Relaxed structures: CaB2S4

In CaB2S4, every B atom was replaced by Al, P or Ga. Each began in the structure of CaB2S4, and the atoms and the lattice relaxed within its symmetry.

CaB2S4 (I4/m), unstable to distortion according to a learned potential, relaxed in PBEsol:
{"group": "I4/m", "cell": {"a": 7.023, "c": 5.095}, "sites": [["B", "4d", 0, 0.5, 0.25], ["Ca", "2a", 0, 0, 0], ["S", "8h", 0.1323, 0.6577, 0.5]]}

CaAl2S4 (I4/m), unstable to distortion according to a learned potential, relaxed in PBEsol:
{"group": "I4/m", "cell": {"a": 7.348, "c": 5.907}, "sites": [["Al", "4d", 0, 0.5, 0.25], ["Ca", "2a", 0, 0, 0], ["S", "8h", 0.1608, 0.6699, 0.5]]}

CaP2S4 (I4/m), unstable to distortion according to a learned potential, relaxed in PBEsol:
{"group": "I4/m", "cell": {"a": 7.106, "c": 6.19}, "sites": [["Ca", "2a", 0, 0, 0], ["P", "4d", 0, 0.5, 0.25], ["S", "8h", 0.1574, 0.3139, 0.5]]}

CaGa2S4 (I4/m), unstable to distortion according to a learned potential, relaxed in PBEsol:
{"group": "I4/m", "cell": {"a": 7.34, "c": 5.975}, "sites": [["Ca", "2a", 0, 0, 0], ["Ga", "4d", 0, 0.5, 0.25], ["S", "8h", 0.1617, 0.6728, 0.5]]}

CaP2S4 (I4/m), held on the lattice of CaB2S4, relaxed in r2SCAN:
{"group": "I4/m", "cell": {"a": 7.137, "c": 5.144}, "sites": [["Ca", "2a", 0, 0, 0], ["P", "4d", 0, 0.5, 0.25], ["S", "8h", 0.1703, 0.7092, 0.5]]}

CaP2S4 (I4/m), held on the lattice of CaB2S4, relaxed in PBEsol:
{"group": "I4/m", "cell": {"a": 7.023, "c": 5.095}, "sites": [["Ca", "2a", 0, 0, 0], ["P", "4d", 0, 0.5, 0.25], ["S", "8h", 0.1719, 0.7156, 0.5]]}
